Magnetic moments of Li2Mn2Al2O7 (P-31c)

The starting structure is that of Na2Al2B2O7 (P-31c), with Al replaced by Mn, Na replaced by Li, and B replaced by Al.

VASP relaxed the atoms and the lattice in PBE+U, with PBE PAW potentials (Li_sv, O, Al, Mn_pv), a 520 eV cutoff, Gaussian smearing of 0.05 eV, U = 3.9 eV on Mn d and 5×5×2 k-points along the computed cell's own vectors. r2SCAN was run once at that geometry, with no U, from the same starting spins. The spins are collinear and spin–orbit coupling is left out, so no moment has an orbital part. An atom's moment is the part within a sphere round it, so the atoms' moments needn't add up to the cell's. In a test, such moments on V to Ni lay typically 0.2 to 0.4 μB from measured ordered moments. In a test, a search of spin orders like the one below ended with antiparallel spins for three in four known antiferromagnets, and with parallel ones for seven in eight ferromagnets.

Computing times, on virtual CPUs of a shared server
Method | k-points | Work | Runs | Total CPU time
PBE+U (VASP) | 5×5×2 | 1 cell of 26 atoms, relaxed | 17 | 4.9 h
r2SCAN (VASP) | 5×5×2 | 1 cell of 26 atoms, fixed geometry | 1 | 52 min
A total includes any relaxation, mostly from another method's geometry, and further runs for band edges, spin states, other properties or references, whose cells and meshes can differ.

A machine-learned potential finds that the relaxed structure, once disturbed, distorts and gains about 224 meV per atom or more. The atoms moved far, or the cell changed much in shape, as it relaxed. So its bonds may not be those of the starting structure. The PBE+U formation energy is against the pure elements, each relaxed by the same method but with no U on Mn. It includes the fitted corrections of Wang et al. (2021) that the Materials Project uses: −0.687 eV for each O and −1.668 eV for each Mn. In a test on known compounds, such values lay typically 0.05 eV per atom from measured enthalpies, and over 0.18 in one case of ten. It doesn't show whether the crystal is stable against other compounds.

Property | Method and value
Net spin moment of the 26-atom cell | PBE+U gives 16.00 μB, r2SCAN gives 16.00 μB
Formation energy | PBE+U gives −2.223 eV/atom
Volume | PBE+U gives 13.59 Å³ per atom

In PBE+U the state given has parallel spins, and a gap at the computed k-points. Its spins started with sizes of 5 μB on Mn. The crystal was first relaxed from a start with parallel spins, and two other patterns of signs were then tried at that geometry. The first state is the one given. The nearest other had antiparallel spins that cancel, and lay 18 meV per atom of Mn above it. An order that wasn't tried may lie lower. The relaxation kept the symmetry of the atoms and their starting spins. Any distortions of under 0.02 Å were then averaged out.

The crystal is trigonal (P-31c). Its 26-atom cell in fractional coordinates:
a, b, c = 4.984, 4.984, 16.425 Å; α, β, γ = 90°, 90°, 120°
Li 0 0 0.25
Li 0 0 0.5
Li 0 0 0
Li 0 0 0.75
O 0.0189 0.6528 0.9341
O 0.3472 0.9811 0.5659
O 0.0189 0.3661 0.5659
O 0.3661 0.3472 0.4341
O 0.9811 0.6339 0.4341
O 0.6339 0.9811 0.9341
O 0.6528 0.6339 0.0659
O 0.9811 0.3472 0.0659
O 0.3661 0.0189 0.0659
O 0.6339 0.6528 0.5659
O 0.3472 0.3661 0.9341
O 0.6528 0.0189 0.4341
O 0.6667 0.3333 0.25
O 0.3333 0.6667 0.75
Al 0.6667 0.3333 0.9797
Al 0.3333 0.6667 0.4797
Al 0.3333 0.6667 0.0203
Al 0.6667 0.3333 0.5203
Mn 0.3333 0.6667 0.636
Mn 0.6667 0.3333 0.136
Mn 0.3333 0.6667 0.864
Mn 0.6667 0.3333 0.364

Spin moments in μB, in the same order of atoms:
PBE+U: 0.00 0.00 0.00 0.00 −0.03 −0.03 −0.03 −0.03 −0.03 −0.03 −0.03 −0.03 −0.03 −0.03 −0.03 −0.03 −0.12 −0.12 0.01 0.01 0.01 0.01 3.93 3.93 3.93 3.93
r2SCAN: 0.00 0.00 0.00 0.00 0.04 0.04 0.04 0.04 0.04 0.04 0.04 0.04 0.04 0.04 0.04 0.04 −0.09 −0.09 0.01 0.01 0.01 0.01 3.66 3.66 3.66 3.66